Relaxed structures: Pt2NiAl3

In Pt2NiAl3, one Pt atom in 8 was replaced by Zn, Ga or Pd. All runs used one cell of 24 atoms, in which the atoms and the lattice relaxed.

Zn substituting for Pt in Pt2NiAl3 (P-4m2), 1 in 8, relaxed in r2SCAN:
{"group": "Imm2", "cell": {"a": 8.155, "b": 8.175, "c": 11.833}, "sites": [["Al", "4c", 0.2457, 0.5, 0.0015], ["Al", "4c", 0.2493, 0, 0.0002], ["Al", "4d", 0, 0.2481, 0.9994], ["Al", "4d", 0, 0.2497, 0.2477], ["Al", "4d", 0, 0.2525, 0.7507], ["Al", "4d", 0, 0.2552, 0.5006], ["Ni", "4c", 0.2382, 0, 0.2549], ["Ni", "4c", 0.2494, 0, 0.7491], ["Pt", "2a", 0, 0, 0.8747], ["Pt", "2b", 0, 0.5, 0.3737], ["Pt", "2b", 0, 0.5, 0.8758], ["Pt", "8e", 0.2489, 0.2496, 0.6239], ["Zn", "2a", 0, 0, 0.3723]]}

Zn substituting for Pt in Pt2NiAl3 (P-4m2), 1 in 8, relaxed in PBEsol:
{"group": "Imm2", "cell": {"a": 8.133, "b": 8.151, "c": 11.821}, "sites": [["Al", "4c", 0.2462, 0.5, 0.0014], ["Al", "4c", 0.2493, 0, 0.0001], ["Al", "4d", 0, 0.2483, 0.9995], ["Al", "4d", 0, 0.2498, 0.2479], ["Al", "4d", 0, 0.2522, 0.7507], ["Al", "4d", 0, 0.2549, 0.5005], ["Ni", "4c", 0.2385, 0, 0.2547], ["Ni", "4c", 0.2495, 0, 0.7491], ["Pt", "2a", 0, 0, 0.8747], ["Pt", "2b", 0, 0.5, 0.3737], ["Pt", "2b", 0, 0.5, 0.8756], ["Pt", "8e", 0.2489, 0.2498, 0.624], ["Zn", "2a", 0, 0, 0.3723]]}

Ga substituting for Pt in Pt2NiAl3 (P-4m2), 1 in 8, relaxed in r2SCAN:
{"group": "Imm2", "cell": {"a": 8.156, "b": 8.22, "c": 11.829}, "sites": [["Al", "4c", 0.2435, 0.5, 0.0042], ["Al", "4c", 0.249, 0, 0.0005], ["Al", "4d", 0, 0.2472, 0.9989], ["Al", "4d", 0, 0.2535, 0.7513], ["Al", "4d", 0, 0.2557, 0.2462], ["Al", "4d", 0, 0.2568, 0.5007], ["Ga", "2a", 0, 0, 0.3691], ["Ni", "4c", 0.2393, 0, 0.2552], ["Ni", "4c", 0.2495, 0, 0.7482], ["Pt", "2a", 0, 0, 0.8744], ["Pt", "2b", 0, 0.5, 0.3744], ["Pt", "2b", 0, 0.5, 0.8769], ["Pt", "8e", 0.2484, 0.2502, 0.6236]]}

Ga substituting for Pt in Pt2NiAl3 (P-4m2), 1 in 8, relaxed in PBEsol:
{"group": "Imm2", "cell": {"a": 8.133, "b": 8.203, "c": 11.812}, "sites": [["Al", "4c", 0.244, 0, 0.0044], ["Al", "4c", 0.2489, 0.5, 0.0007], ["Al", "4d", 0, 0.2428, 0.2461], ["Al", "4d", 0, 0.2438, 0.5006], ["Al", "4d", 0, 0.2469, 0.7514], ["Al", "4d", 0, 0.2526, 0.9989], ["Ga", "2b", 0, 0.5, 0.3681], ["Ni", "4c", 0.24, 0.5, 0.2547], ["Ni", "4c", 0.2497, 0.5, 0.7484], ["Pt", "2a", 0, 0, 0.3749], ["Pt", "2a", 0, 0, 0.8768], ["Pt", "2b", 0, 0.5, 0.8744], ["Pt", "8e", 0.2483, 0.2496, 0.6238]]}

Pd substituting for Pt in Pt2NiAl3 (P-4m2), 1 in 8, relaxed in r2SCAN:
{"group": "Imm2", "cell": {"a": 8.118, "b": 8.151, "c": 11.935}, "sites": [["Al", "4c", 0.2497, 0, 0.0006], ["Al", "4c", 0.2497, 0.5, 0.0006], ["Al", "4d", 0, 0.2497, 0.9996], ["Al", "4d", 0, 0.25, 0.7507], ["Al", "4d", 0, 0.2502, 0.4998], ["Al", "4d", 0, 0.2503, 0.2501], ["Ni", "4c", 0.2497, 0.5, 0.7491], ["Ni", "4c", 0.25, 0.5, 0.2495], ["Pd", "2a", 0, 0, 0.375], ["Pt", "2a", 0, 0, 0.8757], ["Pt", "2b", 0, 0.5, 0.3758], ["Pt", "2b", 0, 0.5, 0.8757], ["Pt", "8e", 0.2499, 0.2498, 0.6244]]}

Pd substituting for Pt in Pt2NiAl3 (P-4m2), 1 in 8, relaxed in PBEsol:
{"group": "Imm2", "cell": {"a": 8.098, "b": 8.125, "c": 11.919}, "sites": [["Al", "4c", 0.2498, 0, 0.0005], ["Al", "4c", 0.2499, 0.5, 0.0004], ["Al", "4d", 0, 0.2493, 0.2503], ["Al", "4d", 0, 0.2497, 0.9996], ["Al", "4d", 0, 0.25, 0.7505], ["Al", "4d", 0, 0.2502, 0.4997], ["Ni", "4c", 0.2499, 0.5, 0.7493], ["Ni", "4c", 0.25, 0.5, 0.2496], ["Pd", "2a", 0, 0, 0.3754], ["Pt", "2a", 0, 0, 0.8755], ["Pt", "2b", 0, 0.5, 0.3755], ["Pt", "2b", 0, 0.5, 0.8756], ["Pt", "8e", 0.25, 0.2498, 0.6245]]}
